Crystal record: AlPGeS (P3m1)

This crystal was built from AlPSiS (P3m1) by replacing Si by Ge.

Method
VASP relaxed the cell in HSE06+D3, with PBE PAW potentials (Al, P, S, Ge_d), a 500 eV cutoff, Gaussian smearing of 0.02 eV, 25% exact exchange screened at 0.2 1/Å, and energies, forces and stresses corrected to twice the k-points along each axis by r2SCAN's change. That geometry also served for LDA+SOC (GPAW). A copy was also relaxed with r2SCAN+D3(BJ) (VASP).

Computing times, on virtual CPUs of a shared Intel Xeon server
Method | k-points | One run
HSE06+D3 (VASP) | 4×4×2 | not given
r2SCAN+D3(BJ) (VASP) | 9×9×4 | not given
LDA+SOC (GPAW) | 9×9×4 | 45 s on 2 CPUs
rSCAN (GPAW) | 9×9×4 | 63 s on 2 CPUs
DD-RSH-CAM (VASP) | 5×5×2 | not given
One run is the wall time to compute the 4-atom cell from scratch, at fixed geometry with those k-points, plus any analysis of its bands, orbitals and charges, which differs between methods. One run of DD-RSH-CAM (VASP) leaves out the run for its permittivity. Semilocal runs correct the energies, forces and stresses of HSE06+D3 (VASP) for a coarse k-mesh, and a single run's time leaves them out.

The formation energy's elemental references include orthorhombic P and the S8 molecule. HSE06+D3 (VASP): In tests on layered crystals, this functional mostly had a layer's own lattice within 1%, but put the layers 2 to 3% too far apart. The HSE06+D3 k-mesh is coarse, which can put its gap about 0.1 eV off.

Structure
The crystal is trigonal (P3m1). Its primitive cell in extended XYZ format, in Å:
4
Lattice="3.599 0 0 -1.7995 3.1169 0 0 0 7.9222" pbc="T T T"
Al 0 0 7.758
Ge 0 0 2.303
P 0 2.078 3.365
S 1.8 1.039 6.77

Properties
Band gap (eV): HSE06+D3 gives 1.72, r2SCAN+D3(BJ) gives 1.12, LDA+SOC gives 0.92
Formation energy (eV/atom): r2SCAN+D3(BJ) gives −0.558
Volume per atom (Å³): HSE06+D3 gives 22.22, r2SCAN+D3(BJ) gives 21.78
Bulk modulus (GPa): HSE06+D3 gives 32, r2SCAN+D3(BJ) gives 38
Harmonic-mean electron mass (m_e): r2SCAN+D3(BJ) gives 0.488, LDA+SOC gives 0.506

In HSE06+D3 the gap is indirect; the valence edge is mainly P p and S p. The machine-learned potential PET-OMAD-S+D3(BJ) disagrees on the volume per atom, giving 20.09 Å³. RPA@r2SCAN in the program VASP has no result, as it didn't converge within the allowed steps.

Stability
At 0 K, rev-vdW-DF2 in the program VASP finds no imaginary vibration at the zone centre.